Relaxed structures: MoRuN2

In MoRuN2, every Ru atom was replaced by Zr or Ta. Each began in the structure of MoRuN2, and the atoms and the lattice relaxed within its symmetry.

MoZrN2 (Pnnm), held on the lattice of MoRuN2, relaxed in PBE (GPAW):
{"group": "Pnnm", "cell": {"a": 4.923, "b": 5.621, "c": 2.866}, "sites": [["Mo", "2a", 0, 0, 0], ["N", "4g", 0.1626, 0.2466, 0.5], ["Zr", "2c", 0, 0.5, 0]]}
